Relaxed structures: MnZnS2

Films of MnZnS2 with (110) faces were cut to different thicknesses. Each has the bulk's composition, and bare surfaces. Indices refer to the conventional cell of the ordered crystal (P4/mmm). On the cubic axes of the simpler crystal in which Zn and Mn aren't told apart, (110) is of the type {100}. The in-plane lattice was held at the bulk's, and all atoms relaxed.

The (110) surface of MnZnS2 (P4/mmm), 4.9 Å film, spin-polarized, relaxed in LDA:
8
Lattice="4.9755 0 0 0 4.8922 0 0 0 15.4461" pbc="T T F"
S 0 0 6.312
S 2.488 2.446 6.362
Mn 2.488 0 6.653
Zn 0 2.446 6.766
Zn 0 0 8.68
Mn 2.488 2.446 8.793
S 2.488 0 9.084
S 0 2.446 9.134

The (110) surface of MnZnS2 (P4/mmm), 7.3 Å film, spin-polarized, relaxed in LDA:
12
Lattice="4.9755 0 0 0 4.8922 0 0 0 17.8923" pbc="T T F"
S 0 0 6.386
S 2.488 2.446 6.455
Mn 2.488 0 6.565
Zn 0 2.446 6.555
Zn 0 0 8.946
S 2.488 0 8.946
S 0 2.446 8.946
Mn 2.488 2.446 8.946
Mn 2.488 0 11.327
Zn 0 2.446 11.338
S 2.488 2.446 11.437
S 0 0 11.506

The (110) surface of MnZnS2 (P4/mmm), 9.8 Å film, spin-polarized, relaxed in LDA:
16
Lattice="4.9755 0 0 0 4.8922 0 0 0 20.3384" pbc="T T F"
S 0 0 6.357
S 2.488 2.446 6.491
Zn 0 2.446 6.612
Mn 2.488 0 6.656
Zn 0 0 8.775
Mn 2.488 2.446 8.895
S 2.488 0 9.038
S 0 2.446 8.997
S 0 0 11.342
S 2.488 2.446 11.3
Mn 2.488 0 11.444
Zn 0 2.446 11.563
Zn 0 0 13.726
Mn 2.488 2.446 13.683
S 2.488 0 13.848
S 0 2.446 13.982
